Relaxed structures: BaTiP2S8

Biaxial strain was applied to BaTiP2S8 in the (0001) plane. Positive strain is tensile. Indices refer to the conventional cell of the ordered crystal (P-3). The atoms and the rest of the lattice relaxed, so that the only stress is the imposed one.

BaTiP2S8 (P-3), relaxed in vdW-DF-C09 (SIESTA):
{"group": "P-3", "cell": {"a": 5.886, "c": 8.373}, "sites": [["Ba", "1a", 0, 0, 0], ["P", "2d", "1/3", "2/3", 0.2612], ["S", "2d", "1/3", "2/3", 0.019], ["S", "6g", 0.0162, 0.6725, 0.6667], ["Ti", "1b", 0, 0, 0.5]]}

BaTiP2S8 (P-3), +1.5% biaxial strain in the (0001) plane, relaxed in r2SCAN (our DFT code):
{"group": "P-3", "cell": {"a": 6.054, "c": 8.56}, "sites": [["Ba", "1a", 0, 0, 0], ["P", "2d", "1/3", "2/3", 0.2646], ["S", "2d", "1/3", "2/3", 0.032], ["S", "6g", 0.0089, 0.3319, 0.3336], ["Ti", "1b", 0, 0, 0.5]]}

BaTiP2S8 (P-3), +1.5% biaxial strain in the (0001) plane, relaxed in PBEsol (our DFT code):
{"group": "P-3", "cell": {"a": 5.973, "c": 8.354}, "sites": [["Ba", "1a", 0, 0, 0], ["P", "2d", "1/3", "2/3", 0.2622], ["S", "2d", "1/3", "2/3", 0.0233], ["S", "6g", 0.0002, 0.3305, 0.3336], ["Ti", "1b", 0, 0, 0.5]]}

BaTiP2S8 (P-3), +1.5% biaxial strain in the (0001) plane, relaxed in vdW-DF-C09 (SIESTA):
{"group": "P-3", "cell": {"a": 5.973, "c": 8.302}, "sites": [["Ba", "1a", 0, 0, 0], ["P", "2d", "1/3", "2/3", 0.2613], ["S", "2d", "1/3", "2/3", 0.017], ["S", "6g", 0.0103, 0.6707, 0.6657], ["Ti", "1b", 0, 0, 0.5]]}

BaTiP2S8 (P-3), +3% biaxial strain in the (0001) plane, relaxed in r2SCAN (our DFT code):
{"group": "P-3", "cell": {"a": 6.144, "c": 8.485}, "sites": [["Ba", "1a", 0, 0, 0], ["P", "2d", "1/3", "2/3", 0.2639], ["S", "2d", "1/3", "2/3", 0.0294], ["S", "6g", 0.0158, 0.3331, 0.3337], ["Ti", "1b", 0, 0, 0.5]]}

BaTiP2S8 (P-3), +3% biaxial strain in the (0001) plane, relaxed in PBEsol (our DFT code):
{"group": "P-3", "cell": {"a": 6.061, "c": 8.279}, "sites": [["Ba", "1a", 0, 0, 0], ["P", "2d", "1/3", "2/3", 0.2617], ["S", "2d", "1/3", "2/3", 0.0208], ["S", "6g", 0.0072, 0.332, 0.334], ["Ti", "1b", 0, 0, 0.5]]}

BaTiP2S8 (P-3), +3% biaxial strain in the (0001) plane, relaxed in vdW-DF-C09 (SIESTA):
{"group": "P-3", "cell": {"a": 6.061, "c": 8.233}, "sites": [["Ba", "1a", 0, 0, 0], ["P", "2d", "1/3", "2/3", 0.2612], ["S", "2d", "1/3", "2/3", 0.015], ["S", "6g", 0.0041, 0.669, 0.6649], ["Ti", "1b", 0, 0, 0.5]]}

BaTiP2S8 (P-3), +4.5% biaxial strain in the (0001) plane, relaxed in r2SCAN (our DFT code):
{"group": "P-3", "cell": {"a": 6.233, "c": 8.416}, "sites": [["Ba", "1a", 0, 0, 0], ["P", "2d", "1/3", "2/3", 0.2632], ["S", "2d", "1/3", "2/3", 0.0269], ["S", "6g", 0.0228, 0.3342, 0.3336], ["Ti", "1b", 0, 0, 0.5]]}

BaTiP2S8 (P-3), +4.5% biaxial strain in the (0001) plane, relaxed in PBEsol (our DFT code):
{"group": "P-3", "cell": {"a": 6.149, "c": 8.212}, "sites": [["Ba", "1a", 0, 0, 0], ["P", "2d", "1/3", "2/3", 0.2612], ["S", "2d", "1/3", "2/3", 0.0185], ["S", "6g", 0.0144, 0.3332, 0.3343], ["Ti", "1b", 0, 0, 0.5]]}

BaTiP2S8 (P-3), +4.5% biaxial strain in the (0001) plane, relaxed in vdW-DF-C09 (SIESTA):
{"group": "P-3", "cell": {"a": 6.15, "c": 8.167}, "sites": [["Ba", "1a", 0, 0, 0], ["P", "2d", "1/3", "2/3", 0.261], ["S", "2d", "1/3", "2/3", 0.013], ["S", "6g", 0.0021, 0.3324, 0.3358], ["Ti", "1b", 0, 0, 0.5]]}

BaTiP2S8 (P-3), +4.5% biaxial strain in the (0001) plane, other dimensions held, relaxed in r2SCAN (our DFT code):
{"group": "P-3", "cell": {"a": 6.233, "c": 8.644}, "sites": [["Ba", "1a", 0, 0, 0], ["P", "2d", "1/3", "2/3", 0.2672], ["S", "2d", "1/3", "2/3", 0.0365], ["S", "6g", 0.0236, 0.3323, 0.3344], ["Ti", "1b", 0, 0, 0.5]]}

BaTiP2S8 (P-3), +4.5% biaxial strain in the (0001) plane, other dimensions held, relaxed in PBEsol (our DFT code):
{"group": "P-3", "cell": {"a": 6.149, "c": 8.433}, "sites": [["Ba", "1a", 0, 0, 0], ["P", "2d", "1/3", "2/3", 0.2647], ["S", "2d", "1/3", "2/3", 0.0277], ["S", "6g", 0.0155, 0.3307, 0.3342], ["Ti", "1b", 0, 0, 0.5]]}

BaTiP2S8 (P-3), +4.5% biaxial strain in the (0001) plane, other dimensions held, relaxed in vdW-DF-C09 (SIESTA):
{"group": "P-3", "cell": {"a": 6.15, "c": 8.374}, "sites": [["Ba", "1a", 0, 0, 0], ["P", "2d", "1/3", "2/3", 0.264], ["S", "2d", "1/3", "2/3", 0.0214], ["S", "6g", 0.0027, 0.3304, 0.3357], ["Ti", "1b", 0, 0, 0.5]]}
